Computed properties of Ta2GaAl (Cmmm)

Ta2GaAl was derived from Ti2GaAl (Cmmm; itself made from TiAl by substitution) by replacing Ti by Ta.

Method
The geometry is from PBE (VASP, 450 eV cutoff) under symmetry constraints. Single-point runs followed with r2SCAN (VASP). Values from the machine-learned potential MACE-MPA-0 follow a separate relaxation.

Computing times, on virtual CPUs of a shared server
Method | k-points | One run
PBE (VASP) | 9×9×14 | 80 s on 1 CPU
r2SCAN (VASP) | 9×9×14 | 5 min on 1 CPU
MACE-MPA-0 | n/a | under 1 s on 1 CPU
One run is the wall time to compute the 4-atom cell from scratch, at fixed geometry with those k-points, plus any analysis of its bands, orbitals and charges, which differs between methods.

The density of states is a broadened average over interpolated bands, and can be 20% or more from the value at the Fermi level itself. The Fermi velocity is from interpolated bands, which at times puts it 10 to 20% too low.

Properties
Property | PBE | MACE-MPA-0 | r2SCAN
Formation energy (eV/atom) | −0.165 | −0.172 | n/a
Volume per atom (Å³) | 16.72 | 16.65 | n/a
Density of states at E_F (states/eV per atom) | 0.41 | n/a | 0.37
Mean Fermi velocity (10⁵ m/s) | 5.5 | n/a | 6.1

It has no band gap in PBE, and the states at the Fermi level are mainly Ta d.

Stability
At 0 K, MACE-MPA-0 finds almost no stiffness against one strain.

Structure
{"space_group": "Cmmm (No. 65)", "abc_angstrom": [5.665, 8.332, 2.833], "angles": [90, 90, 90], "sites": [["Al", "2b", 0, 0.5, 0], ["Ta", "4f", 0.25, 0.25, 0.5], ["Ga", "2a", 0, 0, 0]]}